Computed properties of AlNbCN (P4/mmm)

This crystal was derived from CrNbCN (P4/mmm; itself made from NbN by substitution) by replacing Cr by Al.

Method
VASP relaxed the cell in PBEsol, with PBE PAW potentials (C, N, Al, Nb_sv), a 520 eV cutoff, Gaussian smearing of 0.1 eV. A copy was also relaxed with the machine-learned potential PET-OMat-S.

Computing times, on virtual CPUs of a shared Intel Xeon server
Method | k-points | One run
PBEsol (VASP) | 11×11×11 | 2.6 min on 1 CPU
r2SCAN (VASP) | 11×11×11 | 9.4 min on 1 CPU
PET-OMat-S | n/a | under 1 s on 1 CPU
One run is the wall time to compute the 8-atom cell from scratch, at fixed geometry with those k-points, plus any analysis of its bands, orbitals and charges, which differs between methods.

The formation energy's elemental references include diamond-cubic C. The density of states is a broadened average over interpolated bands, and can be 20% or more from the value at the Fermi level itself.

Properties
Property | PBEsol | PET-OMat-S
Formation energy (eV/atom) | −0.680 | −0.530
Volume per atom (Å³) | 10.03 | 10.42
Bulk modulus (GPa) | n/a | 244
Density of states within 0.4 eV of E_F (states/eV per atom) | 0.26 | n/a

It has no band gap in PBEsol, and the states at the Fermi level are mainly Nb d.

Stability
At 0 K, PET-OMat-S finds a vibration that is very soft or unstable.

Structure
The crystal is tetragonal (P4/mmm). Its 8-atom cell in extended XYZ format, in Å:
8
Lattice="-2.1606 2.1606 4.2985 2.1606 -2.1606 4.2985 2.1606 2.1606 -4.2985" pbc="T T T"
C 2.161 0 2.149
C 0 2.161 2.149
N 0 0 0
N 0 0 4.299
Al 2.161 0 0
Al 0 2.161 0
Nb 0 0 2.149
Nb 0 0 6.448